Relaxed structures: Bi2OS2

In Bi2OS2, every S atom was replaced by Se or Te. Each began in the structure of Bi2OS2, and the atoms and the lattice relaxed within its symmetry.

Bi2OS2 (Cmc21), relaxed in LDA (VASP):
{"group": "Cmc2_1", "cell": {"a": 3.862, "b": 15.146, "c": 7.232}, "sites": [["Bi", "4a", 0, 0.0522, 0.5125], ["Bi", "4a", 0, 0.3288, 0.634], ["O", "4a", 0, 0.0956, 0.2087], ["S", "4a", 0, 0.3025, 0.0068], ["S", "4a", 0, 0.4525, 0.3525]]}

Bi2OS2 (Cmc21), relaxed in mBEEF (VASP):
{"group": "Cmc2_1", "cell": {"a": 3.923, "b": 15.244, "c": 7.749}, "sites": [["Bi", "4a", 0, 0.0589, 0.0111], ["Bi", "4a", 0, 0.3285, 0.8618], ["O", "4a", 0, 0.101, 0.2793], ["S", "4a", 0, 0.2964, 0.508], ["S", "4a", 0, 0.452, 0.1251]]}

Bi2OSe2 (Cmc21), relaxed in PBEsol (our DFT code):
{"group": "Cmc2_1", "cell": {"a": 3.973, "b": 15.683, "c": 7.677}, "sites": [["Bi", "4a", 0, 0.0548, 0.4947], ["Bi", "4a", 0, 0.3319, 0.643], ["O", "4a", 0, 0.0991, 0.2184], ["Se", "4a", 0, 0.2976, 0.0088], ["Se", "4a", 0, 0.4489, 0.3497]]}

Bi2OSe2 (Cmc21), relaxed in LDA (VASP):
{"group": "Cmc2_1", "cell": {"a": 3.944, "b": 15.511, "c": 7.601}, "sites": [["Bi", "4a", 0, 0.0522, 0.499], ["Bi", "4a", 0, 0.3318, 0.6433], ["O", "4a", 0, 0.0965, 0.2158], ["Se", "4a", 0, 0.2986, 0.0108], ["Se", "4a", 0, 0.4473, 0.3458]]}

Bi2OSe2 (Cmc21), relaxed in mBEEF (VASP):
{"group": "Cmc2_1", "cell": {"a": 4.016, "b": 15.744, "c": 8.098}, "sites": [["Bi", "4a", 0, 0.0605, 0.0217], ["Bi", "4a", 0, 0.3301, 0.8562], ["O", "4a", 0, 0.1038, 0.2733], ["Se", "4a", 0, 0.2907, 0.5038], ["Se", "4a", 0, 0.4494, 0.1304]]}

Bi2OTe2 (Cmc21), relaxed in PBEsol (our DFT code):
{"group": "Cmc2_1", "cell": {"a": 4.148, "b": 16.42, "c": 8.245}, "sites": [["Bi", "4a", 0, 0.0591, 0.0221], ["Bi", "4a", 0, 0.3379, 0.8465], ["O", "4a", 0, 0.1041, 0.2709], ["Te", "4a", 0, 0.2883, 0.4883], ["Te", "4a", 0, 0.446, 0.1577]]}

Bi2OTe2 (Cmc21), relaxed in mBEEF (VASP):
{"group": "Cmc2_1", "cell": {"a": 4.188, "b": 16.66, "c": 8.653}, "sites": [["Bi", "4a", 0, 0.0654, 0.5353], ["Bi", "4a", 0, 0.334, 0.3492], ["O", "4a", 0, 0.109, 0.7654], ["Te", "4a", 0, 0.2809, 0.0012], ["Te", "4a", 0, 0.4484, 0.6344]]}

Bi2OSe2 (Cmc21), held on the lattice of Bi2OS2, relaxed in r2SCAN (our DFT code):
{"group": "Cmc2_1", "cell": {"a": 3.924, "b": 15.397, "c": 7.52}, "sites": [["Bi", "4a", 0, 0.0537, 0.0014], ["Bi", "4a", 0, 0.3311, 0.8588], ["O", "4a", 0, 0.0978, 0.2827], ["Se", "4a", 0, 0.2971, 0.4898], ["Se", "4a", 0, 0.4476, 0.1527]]}

Bi2OSe2 (Cmc21), held on the lattice of Bi2OS2, relaxed in PBEsol (our DFT code):
{"group": "Cmc2_1", "cell": {"a": 3.886, "b": 15.281, "c": 7.312}, "sites": [["Bi", "4a", 0, 0.0507, 0.9907], ["Bi", "4a", 0, 0.3306, 0.8607], ["O", "4a", 0, 0.0947, 0.2906], ["Se", "4a", 0, 0.2996, 0.4832], ["Se", "4a", 0, 0.4471, 0.1603]]}

Bi2OSe2 (Cmc21), held on the lattice of Bi2OS2, relaxed in mBEEF (VASP):
{"group": "Cmc2_1", "cell": {"a": 3.923, "b": 15.238, "c": 7.756}, "sites": [["Bi", "4a", 0, 0.0532, 0.0094], ["Bi", "4a", 0, 0.3295, 0.8555], ["O", "4a", 0, 0.0982, 0.2788], ["Se", "4a", 0, 0.2959, 0.495], ["Se", "4a", 0, 0.444, 0.1467]]}
